Tetragonal CuTiP2 from first principles

This crystal was modelled from CuZrP2 (P4/nmm) by replacing Zr by Ti.

Structure relaxed by r2SCAN in our DFT code. Relaxed separately: PBEsol (our DFT code).

Computing times, on virtual CPUs of a shared AMD EPYC server
Method | k-points | One run
r2SCAN (our DFT code) | 11×11×5 | 47 s on 1 CPU
PBEsol (our DFT code) | 11×11×5 | 30 s on 1 CPU
MS-B86bl (VASP) | 11×11×5 | not given
MS2 (GPAW) | 11×11×5 | not given
HSE06 (our DFT code) | 9×9×4 | 70 s on 4 CPUs
PBEsol+DMFT (w2dynamics) | 12×12×4 | not given
One run is the wall time to compute the 8-atom cell from scratch, at fixed geometry with those k-points, plus any analysis of its bands, orbitals and charges, which differs between methods. DMFT's k-points and times are for primitive cells, which can have fewer atoms, and one run covers its bands and all the iterations of its loop.

The formation energy's elemental references include orthorhombic P. The resistivity is only the part that phonons cause in a perfect, ordered crystal, by the Boltzmann equation with harmonic phonons and no thermal expansion. In tests, half of 74 compounds measured 1.1 to 2 times r2SCAN's value, or 1.2 to 2.1 times PBEsol's, in part from their defects. A quarter measured more, carbides often several times as much, and a few about a third less than was computed. The mean over directions is the inverse of the mean conductivity, and is near a polycrystal's value.

The crystal is tetragonal (P4/nmm). Its primitive cell in extended XYZ format, in Å:
8
Lattice="3.4754 0 0 0 3.4754 0 0 0 8.9853" pbc="T T T"
P 0 0 4.493
P 1.738 1.738 4.493
P 1.738 0 7.338
P 0 1.738 1.647
Cu 0 0 0
Cu 1.738 1.738 0
Ti 1.738 0 2.613
Ti 0 1.738 6.372

Formation energy (eV/atom): r2SCAN gives −0.662, PBEsol gives −0.706
Volume per atom (Å³): r2SCAN gives 13.57, PBEsol gives 13.17
Resistivity from phonons at 300 K (mean over directions), in μΩ cm: r2SCAN gives 24.8, PBEsol gives 22.2
Bulk modulus (GPa): PBEsol gives 147

It has no band gap in r2SCAN, and the states at the Fermi level are mainly Ti d. It has none in HSE06 either. Dynamical mean-field theory (PBEsol+DMFT in w2dynamics; U = 3.7 eV and J = 0.57 eV on Ti d; a static U of 2 eV on P p) describes the paramagnet at 600 K. Such results depend on U and J, and some true Mott insulators stay metals. The paramagnet is a Fermi liquid. It has a mass enhancement of 1.1 and no large unscreened d moment.

At 0 K, r2SCAN finds no imaginary vibration in a supercell of 256 atoms.